Relaxed structures: MgZrCo2

One point defect at a time was put into MgZrCo2: Mg vacancy; Mg-on-Zr antisite; Co-on-Zr antisite. The perfect cell has 32 atoms. Its lattice was held, and the atoms relaxed.

MgZrCo2 (Fm-3m), relaxed in PBEsol:
{"group": "Fm-3m", "cell": {"a": 6.089}, "sites": [["Co", "8c", 0.25, 0.25, 0.25], ["Mg", "4a", 0, 0, 0], ["Zr", "4b", 0, 0, 0.5]]}

A neutral Mg vacancy in MgZrCo2 (Fm-3m), 32-atom cell, relaxed in PBEsol:
{"group": "Fm-3m", "cell": {"a": 12.178}, "sites": [["Co", "32f", 0.1243, 0.1243, 0.1243], ["Co", "32f", 0.1245, 0.1245, 0.3755], ["Mg", "4b", 0, 0, 0.5], ["Mg", "24d", 0, 0.25, 0.25], ["Zr", "8c", 0.25, 0.25, 0.25], ["Zr", "24e", 0, 0, 0.2455]]}

A neutral Mg vacancy in MgZrCo2 (Fm-3m), 32-atom cell, relaxed in r2SCAN:
{"group": "Fm-3m", "cell": {"a": 12.251}, "sites": [["Co", "32f", 0.1244, 0.1244, 0.3756], ["Co", "32f", 0.1249, 0.1249, 0.1249], ["Mg", "4b", 0, 0, 0.5], ["Mg", "24d", 0, 0.25, 0.25], ["Zr", "8c", 0.25, 0.25, 0.25], ["Zr", "24e", 0, 0, 0.2453]]}

A neutral Mg-on-Zr antisite in MgZrCo2 (Fm-3m), 32-atom cell, relaxed in PBEsol:
{"group": "Fm-3m", "cell": {"a": 12.178}, "sites": [["Co", "32f", 0.1245, 0.1245, 0.1245], ["Co", "32f", 0.1255, 0.1255, 0.3745], ["Mg", "4b", 0, 0, 0.5], ["Mg", "8c", 0.25, 0.25, 0.25], ["Mg", "24e", 0, 0, 0.253], ["Zr", "4a", 0, 0, 0], ["Zr", "24d", 0, 0.25, 0.25]]}

A neutral Mg-on-Zr antisite in MgZrCo2 (Fm-3m), 32-atom cell, relaxed in r2SCAN:
{"group": "Fm-3m", "cell": {"a": 12.251}, "sites": [["Co", "32f", 0.1245, 0.1245, 0.1245], ["Co", "32f", 0.1254, 0.1254, 0.3746], ["Mg", "4b", 0, 0, 0.5], ["Mg", "8c", 0.25, 0.25, 0.25], ["Mg", "24e", 0, 0, 0.2533], ["Zr", "4a", 0, 0, 0], ["Zr", "24d", 0, 0.25, 0.25]]}

A neutral Co-on-Zr antisite in MgZrCo2 (Fm-3m), 32-atom cell, spin-polarized, relaxed in PBEsol:
{"group": "Fm-3m", "cell": {"a": 12.178}, "sites": [["Co", "4b", 0, 0, 0.5], ["Co", "32f", 0.1193, 0.1193, 0.3807], ["Co", "32f", 0.1243, 0.1243, 0.1243], ["Mg", "8c", 0.25, 0.25, 0.25], ["Mg", "24e", 0, 0, 0.2525], ["Zr", "4a", 0, 0, 0], ["Zr", "24d", 0, 0.25, 0.25]]}

A neutral Co-on-Zr antisite in MgZrCo2 (Fm-3m), 32-atom cell, spin-polarized, relaxed in r2SCAN (doubtful):
{"group": "Fm-3m", "cell": {"a": 12.251}, "sites": [["Co", "4b", 0, 0, 0.5], ["Co", "32f", 0.1186, 0.1186, 0.3814], ["Co", "32f", 0.1241, 0.1241, 0.1241], ["Mg", "8c", 0.25, 0.25, 0.25], ["Mg", "24e", 0, 0, 0.2516], ["Zr", "4a", 0, 0, 0], ["Zr", "24d", 0, 0.25, 0.25]]}
